Relaxed structures: CdHg2Se2Te

In CdHg2Se2Te, every Hg atom was replaced by Mg or Zn. Each began in the structure of CdHg2Se2Te, and the atoms and the lattice relaxed within its symmetry.

CdHg2Se2Te (Cmc21), relaxed in PBEsol:
{"group": "Cmc2_1", "cell": {"a": 13.231, "b": 7.637, "c": 7.238}, "sites": [["Cd", "4a", 0, 0.3146, 0.9754], ["Hg", "8b", 0.1716, 0.1619, 0.5006], ["Se", "8b", 0.1692, 0.1638, 0.8687], ["Te", "4a", 0, 0.3326, 0.3634]]}

CdMg2Se2Te (Cmc21), relaxed in r2SCAN:
{"group": "Cmc2_1", "cell": {"a": 13.135, "b": 7.532, "c": 7.093}, "sites": [["Cd", "4a", 0, 0.3163, 0.9747], ["Mg", "8b", 0.1777, 0.1561, 0.5001], ["Se", "8b", 0.1734, 0.1611, 0.8644], ["Te", "4a", 0, 0.3207, 0.3738]]}

CdZn2Se2Te (Cmc21), relaxed in PBEsol:
{"group": "Cmc2_1", "cell": {"a": 12.634, "b": 7.21, "c": 6.811}, "sites": [["Cd", "4a", 0, 0.3125, 0.9739], ["Se", "8b", 0.1792, 0.1568, 0.8603], ["Te", "4a", 0, 0.3087, 0.3842], ["Zn", "8b", 0.178, 0.1558, 0.4994]]}
